Relaxed structures: Mo2SSeTe2

Shear strain was applied to Mo2SSeTe2 between [100] and [010]. The strain is the decrease of the right angle between them, in hundredths of a radian. Indices refer to the conventional cell of the ordered crystal (Cm). Only the atoms relaxed in the strained cells.

Mo2SSeTe2 (Cm), +2.25% shear strain between [100] and [010], relaxed in rVV10:
12
Lattice="-0.0387 -3.4395 0 -1.1249 -0.0127 5.8306 -12.7136 1.5765 -5.8319" pbc="T T T"
Te -11.505 -0.095 -4.404
Mo -9.882 -1.832 -3.02
Se -4.835 -1.735 -2.115
S -11.696 -1.823 -1.409
Te -8.329 -1.857 -0.749
Mo -10.407 -0.118 -0.216
Mo -3.615 -1.755 0.181
S -5.255 -0.021 0.809
Se -2.119 -0.051 1.424
Te -8.969 -0.142 2.124
Mo -4.149 -0.043 2.995
Te -2.503 -1.783 4.372

Mo2SSeTe2 (Cm), +4.5% shear strain between [100] and [010], relaxed in rVV10:
12
Lattice="-0.0774 -3.4395 0 -1.1249 -0.0253 5.8306 -12.6943 1.4333 -5.8319" pbc="T T T"
Te -11.499 -0.193 -4.425
Mo -9.897 -1.948 -3.041
Se -4.857 -1.746 -2.092
S -11.712 -1.928 -1.432
Te -8.347 -1.998 -0.771
Mo -10.404 -0.239 -0.238
Mo -3.637 -1.787 0.203
S -5.258 -0.039 0.832
Se -2.124 -0.099 1.446
Te -8.966 -0.288 2.101
Mo -4.153 -0.082 3.017
Te -2.527 -1.842 4.393

Mo2SSeTe2 (Cm), +6.75% shear strain between [100] and [010], relaxed in rVV10:
12
Lattice="-0.1161 -3.4395 0 -1.1249 -0.038 5.8306 -12.6749 1.29 -5.8319" pbc="T T T"
Te -11.49 -0.292 -4.46
Mo -9.91 -2.066 -3.077
Se -4.88 -1.753 -2.054
S -11.725 -2.037 -1.468
Te -8.362 -2.143 -0.808
Mo -10.399 -0.364 -0.276
Mo -3.661 -1.816 0.24
S -5.262 -0.054 0.868
Se -2.13 -0.145 1.484
Te -8.961 -0.437 2.062
Mo -4.16 -0.118 3.053
Te -2.554 -1.899 4.427
